Crystal record: ZrWSn2Se4S4 (P-1)

ZrWSn2Se4S4 was modelled from ZrWSn2S8 (C2/m; itself made from SnS2 by substitution) by replacing 50% of the S by Se in an ordered pattern.

How was it computed?
Structure relaxed by r2SCAN in a DFT program. Relaxed separately: the hybrid HSE06 and PBEsol.

Computing times, on virtual CPUs of a shared AMD EPYC server
Method | k-points | One run
r2SCAN | 5×5×5 | 1.7 min on 2 CPUs
PBEsol | 5×5×5 | 2.3 min on 1 CPU
r2SCAN+D3(BJ)-ATM | 5×5×5 | 2.2 min on 1 CPU
HSE06 | 5×5×5 | 2.9 min on 8 CPUs
One run is the wall time to compute the 12-atom cell from scratch, at fixed geometry with those k-points, plus any analysis of its bands, orbitals and charges, which differs between methods.

The formation energy's elemental references include the S8 molecule. HSE06 tends to make a metal's bands too wide and its moments too large, so a GGA is often nearer to measurement. The density of states is a broadened average over interpolated bands, and can be 20% or more from the value at the Fermi level itself.

Where are the atoms?
The crystal is triclinic (P-1). Its primitive cell in extended XYZ format, in Å:
12
Lattice="6.6365 -3.7278 0.1362 6.7201 3.8711 0.1439 -4.3159 -0.0398 5.8492" pbc="T T T"
S 2.557 0.041 1.692
S 5.478 1.77 1.653
S 6.484 0.063 4.437
S 3.563 -1.667 4.476
Se 5.542 -1.843 1.675
Se 0.222 0.004 4.335
Se 3.498 1.947 4.454
Se 8.819 0.1 1.795
Zr 6.678 0.072 0.14
Sn 3.36 1.936 0.072
Sn 3.318 -1.864 0.068
W 4.52 0.052 3.065

What does the calculation predict?
Method | Formation energy (eV/atom) | Volume per atom (Å³) | Bulk modulus (GPa) | Density of states within 0.4 eV of E_F (states/eV per atom)
r2SCAN | −0.709 | 25.12 | n/a | 0.39
HSE06 | −0.631 | 25.08 | n/a | 0.30
PBEsol | −0.615 | 24.03 | 32 | 0.44

It has no band gap in r2SCAN, and the states at the Fermi level are mainly W d and Se p. It has none in HSE06 either.

What is known of its stability?
At 0 K, r2SCAN finds it unstable, with imaginary vibration at the zone centre (down to 77i cm⁻¹).